Relaxed structures: YAuSnS3

Biaxial strain was applied to YAuSnS3 in the (001) plane. Positive strain is tensile. Indices refer to the conventional cell of the ordered crystal (Cmcm). The atoms and the rest of the lattice relaxed, so that the only stress is the imposed one.

YAuSnS3 (Cmcm), unstable to distortion according to a learned potential, relaxed in PBEsol (VASP):
{"group": "Cmcm", "cell": {"a": 4.009, "b": 13.879, "c": 10.093}, "sites": [["Au", "4c", 0, 0.3494, 0.25], ["S", "4c", 0, 0.0662, 0.25], ["S", "8f", 0, 0.3672, 0.0216], ["Sn", "4c", 0, 0.3041, 0.75], ["Y", "4a", 0, 0, 0]]}

YAuSnS3 (Cmcm), -0.75% biaxial strain in the (001) plane, relaxed in r2SCAN (VASP):
{"group": "Cmcm", "cell": {"a": 4.018, "b": 14.045, "c": 10.234}, "sites": [["Au", "4c", 0, 0.3477, 0.25], ["S", "4c", 0, 0.0646, 0.25], ["S", "8f", 0, 0.3678, 0.0236], ["Sn", "4c", 0, 0.3074, 0.75], ["Y", "4a", 0, 0, 0]]}

YAuSnS3 (Cmcm), -0.75% biaxial strain in the (001) plane, relaxed in PBEsol (VASP):
{"group": "Cmcm", "cell": {"a": 3.979, "b": 13.775, "c": 10.123}, "sites": [["Au", "4c", 0, 0.3502, 0.75], ["S", "4c", 0, 0.0648, 0.75], ["S", "8f", 0, 0.366, 0.5216], ["Sn", "4c", 0, 0.304, 0.25], ["Y", "4a", 0, 0, 0]]}

YAuSnS3 (Cmcm), +0.75% biaxial strain in the (001) plane, relaxed in r2SCAN (VASP):
{"group": "Cmcm", "cell": {"a": 4.079, "b": 14.257, "c": 10.175}, "sites": [["Au", "4c", 0, 0.3475, 0.75], ["S", "4c", 0, 0.0672, 0.75], ["S", "8f", 0, 0.3702, 0.5236], ["Sn", "4c", 0, 0.3077, 0.25], ["Y", "4a", 0, 0, 0]]}

YAuSnS3 (Cmcm), +0.75% biaxial strain in the (001) plane, relaxed in PBEsol (VASP):
{"group": "Cmcm", "cell": {"a": 4.039, "b": 13.983, "c": 10.062}, "sites": [["Au", "4c", 0, 0.3488, 0.75], ["S", "4c", 0, 0.0676, 0.75], ["S", "8f", 0, 0.3685, 0.5215], ["Sn", "4c", 0, 0.3042, 0.25], ["Y", "4a", 0, 0, 0]]}

YAuSnS3 (Cmcm), +1.5% biaxial strain in the (001) plane, relaxed in r2SCAN (VASP):
{"group": "Cmcm", "cell": {"a": 4.109, "b": 14.363, "c": 10.146}, "sites": [["Au", "4c", 0, 0.3475, 0.25], ["S", "4c", 0, 0.0684, 0.25], ["S", "8f", 0, 0.3714, 0.0235], ["Sn", "4c", 0, 0.308, 0.75], ["Y", "4a", 0, 0, 0]]}

YAuSnS3 (Cmcm), +1.5% biaxial strain in the (001) plane, relaxed in PBEsol (VASP):
{"group": "Cmcm", "cell": {"a": 4.069, "b": 14.087, "c": 10.032}, "sites": [["Au", "4c", 0, 0.3483, 0.75], ["S", "4c", 0, 0.069, 0.75], ["S", "8f", 0, 0.3698, 0.5215], ["Sn", "4c", 0, 0.3043, 0.25], ["Y", "4a", 0, 0, 0]]}

YAuSnS3 (Cmcm), +1.5% biaxial strain in the (001) plane, other dimensions held, relaxed in r2SCAN (VASP):
{"group": "Cmcm", "cell": {"a": 4.109, "b": 14.363, "c": 10.203}, "sites": [["Au", "4c", 0, 0.3477, 0.25], ["S", "4c", 0, 0.0677, 0.25], ["S", "8f", 0, 0.3715, 0.0243], ["Sn", "4c", 0, 0.3086, 0.75], ["Y", "4a", 0, 0, 0]]}

YAuSnS3 (Cmcm), +1.5% biaxial strain in the (001) plane, other dimensions held, relaxed in PBEsol (VASP):
{"group": "Cmcm", "cell": {"a": 4.069, "b": 14.087, "c": 10.093}, "sites": [["Au", "4c", 0, 0.3482, 0.75], ["S", "4c", 0, 0.068, 0.75], ["S", "8f", 0, 0.3698, 0.5224], ["Sn", "4c", 0, 0.305, 0.25], ["Y", "4a", 0, 0, 0]]}
